Relaxed structures: TaMoO4

In TaMoO4, one Mo atom in 4 was replaced by Ga or Sb. All runs used one cell of 24 atoms, in which the atoms and the lattice relaxed.

Ga substituting for Mo in TaMoO4 (P-6m2), 1 in 4, relaxed in rev-vdW-DF2 (VASP):
{"group": "P-6m2", "cell": {"a": 5.844, "c": 9.704}, "sites": [["Ga", "1a", 0, 0, 0], ["Mo", "3j", 0.5035, 0.0071, 0], ["O", "2g", 0, 0, 0.377], ["O", "2h", "1/3", "2/3", 0.121], ["O", "6n", 0.3401, 0.17, 0.121], ["O", "6n", 0.5001, 0.0002, 0.3773], ["Ta", "1d", "1/3", "2/3", 0.5], ["Ta", "3k", 0.3332, 0.1666, 0.5]]}

Sb substituting for Mo in TaMoO4 (P-6m2), 1 in 4, relaxed in rev-vdW-DF2 (VASP):
{"group": "P-6m2", "cell": {"a": 5.92, "c": 9.726}, "sites": [["Mo", "3j", 0.5041, 0.0082, 0], ["O", "2g", 0, 0, 0.3782], ["O", "2h", "1/3", "2/3", 0.1197], ["O", "6n", 0.0006, 0.5003, 0.3786], ["O", "6n", 0.3645, 0.1823, 0.1257], ["Sb", "1a", 0, 0, 0], ["Ta", "1d", "1/3", "2/3", 0.5], ["Ta", "3k", 0.3342, 0.1671, 0.5]]}
